Crystal record: ZnSbSe2S (P-1)

ZnSbSe2S was built from ZnPS3 (R-3) by replacing 66.7% of the S by Se in an ordered pattern, then replacing P by Sb.

Our DFT code relaxed the cell in r2SCAN+D3(BJ), with our DFT code's soft PAW datasets, plane waves to 500 eV, Gaussian smearing of 0.02 eV. A copy was also relaxed with the hybrid HSE06+D3(BJ) (our DFT code) and rVV10 (our DFT code).

Computing times, on virtual CPUs of a shared AMD EPYC server
Method | k-points | One run
r2SCAN+D3(BJ) (our DFT code) | 5×5×4 | 3.6 min on 1 CPU
rVV10 (our DFT code) | 5×5×4 | 2.4 min on 1 CPU
M11-L (VASP) | 5×5×4 | not given
r2SCAN+D4 (our DFT code) | 5×5×4 | 78 s on 1 CPU
DD-RSH-CAM (VASP) | 3×3×2 | not given
HSE06+D3(BJ) (our DFT code) | 3×3×2 | 79 s on 1 CPU
One run is the wall time to compute the 10-atom cell from scratch, at fixed geometry with those k-points, plus any analysis of its bands, orbitals and charges, which differs between methods. One run of DD-RSH-CAM (VASP) leaves out the run for its permittivity. Semilocal runs correct the energies, forces and stresses of HSE06+D3(BJ) (our DFT code) for a coarse k-mesh, and a single run's time leaves them out.

Spin-orbit coupling is left out of the properties listed below, though the crystal holds Sb. The formation energy's elemental references include the S8 molecule. HSE06+D3(BJ) (our DFT code): In tests on layered crystals, this functional made a layer's own lattice about 1% too small, and put the layers about 3% too close. The HSE06+D3(BJ) k-mesh is coarse, which can put its gap about 0.05 eV off.

Property | r2SCAN+D3(BJ) | HSE06+D3(BJ) | rVV10
Band gap (eV) | 0.60 | 1.08 | 0.00
Formation energy (eV/atom) | −0.264 | −0.273 | −0.180
Volume per atom (Å³) | 24.24 | 23.02 | 25.36
Bulk modulus (GPa) | n/a | 39 | 32
Harmonic-mean electron mass (m_e) | 0.137 | 0.146 | n/a
Harmonic-mean hole mass (m_e) | n/a | 0.74 | n/a

In r2SCAN+D3(BJ) the valence edge is mainly Se p.

At 0 K, r2SCAN+D3(BJ) finds no imaginary vibration at the zone centre, though the machine-learned potential MACE-MPA-0+D3(BJ) finds it unstable, with imaginary vibration at the zone centre (down to 44i cm⁻¹).

data_ZnSbSe2S
_symmetry_space_group_name_H-M 'P-1'
_symmetry_Int_Tables_number 2
_cell_length_a 6.448
_cell_length_b 6.505
_cell_length_c 7.596
_cell_angle_alpha 65.16
_cell_angle_beta 89.97
_cell_angle_gamma 60.34
loop_
_atom_site_label
_atom_site_fract_x
_atom_site_fract_y
_atom_site_fract_z
Sb1 0.4406 0.1343 0.2941
Se1 0.0403 0.5434 0.2406
Se2 0.4184 0.7928 0.2399
S1 0.7925 0.1608 0.2597
Zn1 0.1599 0.6799 0.4981

Zn has 2 S at 2.54 to 2.57 and 4 Se at 2.67 to 2.72 Å.